Relaxed structures: LiSbO3

Biaxial strain was applied to LiSbO3 in the (11-20) plane. Positive strain is tensile. The atoms and the rest of the lattice relaxed, so that the only stress is the imposed one.

LiSbO3 (R-3), relaxed in SCAN (VASP):
{"group": "R-3", "cell": {"a": 5.202, "c": 14.343}, "sites": [["Li", "6c", 0, 0, 0.1292], ["O", "18f", 0.014, 0.6428, 0.9234], ["Sb", "6c", 0, 0, 0.3415]]}

LiSbO3 (R-3), -1.5% biaxial strain in the (11-20) plane, relaxed in PBE (VASP):
{"group": "P-1", "cell": {"a": 5.213, "b": 5.24, "c": 5.659, "alpha": 62.98, "beta": 89.68, "gamma": 61.17}, "sites": [["Li", "2i", 0.1163, 0.754, 0.3874], ["O", "2i", 0.0595, 0.4907, 0.2331], ["O", "2i", 0.2871, 0.7748, 0.7692], ["O", "2i", 0.4378, 0.8398, 0.2279], ["Sb", "2i", 0.34, 0.316, 0.0239]]}

LiSbO3 (R-3), -1.5% biaxial strain in the (11-20) plane, relaxed in SCAN (VASP):
{"group": "P-1", "cell": {"a": 5.145, "b": 5.157, "c": 5.54, "alpha": 117.64, "beta": 90.18, "gamma": 118.79}, "sites": [["Li", "2i", 0.1271, 0.2589, 0.3983], ["O", "2i", 0.0618, 0.5104, 0.2345], ["O", "2i", 0.2817, 0.2199, 0.7654], ["O", "2i", 0.4449, 0.1691, 0.2324], ["Sb", "2i", 0.3411, 0.6866, 0.0281]]}

LiSbO3 (R-3), -3% biaxial strain in the (11-20) plane, relaxed in PBE (VASP):
{"group": "P-1", "cell": {"a": 5.162, "b": 5.194, "c": 5.588, "alpha": 117.32, "beta": 90.15, "gamma": 117.67}, "sites": [["Li", "2i", 0.1159, 0.2464, 0.3927], ["O", "2i", 0.061, 0.5095, 0.2361], ["O", "2i", 0.2866, 0.2247, 0.7649], ["O", "2i", 0.4374, 0.164, 0.2303], ["Sb", "2i", 0.3391, 0.6866, 0.0261]]}

LiSbO3 (R-3), -3% biaxial strain in the (11-20) plane, relaxed in SCAN (VASP):
{"group": "P-1", "cell": {"a": 5.093, "b": 5.115, "c": 5.458, "alpha": 117.87, "beta": 90.48, "gamma": 117.59}, "sites": [["Li", "2i", 0.1227, 0.2561, 0.4026], ["O", "2i", 0.0624, 0.5102, 0.238], ["O", "2i", 0.2822, 0.2205, 0.7614], ["O", "2i", 0.4425, 0.1712, 0.2344], ["Sb", "2i", 0.3402, 0.6894, 0.0303]]}

LiSbO3 (R-3), -4.5% biaxial strain in the (11-20) plane, relaxed in PBE (VASP):
{"group": "P-1", "cell": {"a": 5.115, "b": 5.147, "c": 5.522, "alpha": 117.67, "beta": 90.71, "gamma": 116.46}, "sites": [["Li", "2i", 0.1154, 0.2464, 0.3967], ["O", "2i", 0.0631, 0.5096, 0.2388], ["O", "2i", 0.2858, 0.2237, 0.7606], ["O", "2i", 0.4375, 0.1684, 0.2326], ["Sb", "2i", 0.3381, 0.6892, 0.0283]]}

LiSbO3 (R-3), -4.5% biaxial strain in the (11-20) plane, relaxed in SCAN (VASP):
{"group": "P-1", "cell": {"a": 5.044, "b": 5.077, "c": 5.38, "alpha": 61.9, "beta": 64.3, "gamma": 63.71}, "sites": [["Li", "2i", 0.1139, 0.1538, 0.5996], ["O", "2i", 0.0643, 0.7308, 0.7589], ["O", "2i", 0.283, 0.5366, 0.2425], ["O", "2i", 0.4393, 0.0626, 0.7645], ["Sb", "2i", 0.3388, 0.3398, 0.9687]]}

LiSbO3 (R-3), -4.5% biaxial strain in the (11-20) plane, other dimensions held, relaxed in PBE (VASP):
{"group": "P-1", "cell": {"a": 5.097, "b": 5.097, "c": 5.53, "alpha": 63.25, "beta": 63.25, "gamma": 62.31}, "sites": [["Li", "2i", 0.1395, 0.1334, 0.596], ["O", "2i", 0.0571, 0.4491, 0.763], ["O", "2i", 0.2727, 0.9331, 0.2369], ["O", "2i", 0.4532, 0.7253, 0.7589], ["Sb", "2i", 0.3414, 0.3404, 0.9692]]}

LiSbO3 (R-3), -4.5% biaxial strain in the (11-20) plane, other dimensions held, relaxed in SCAN (VASP):
{"group": "P-1", "cell": {"a": 5.023, "b": 5.023, "c": 5.379, "alpha": 62.88, "beta": 62.88, "gamma": 62.31}, "sites": [["Li", "2i", 0.1444, 0.1338, 0.5882], ["O", "2i", 0.0562, 0.4497, 0.76], ["O", "2i", 0.2696, 0.9336, 0.2398], ["O", "2i", 0.4538, 0.7282, 0.7559], ["Sb", "2i", 0.3426, 0.3415, 0.9654]]}
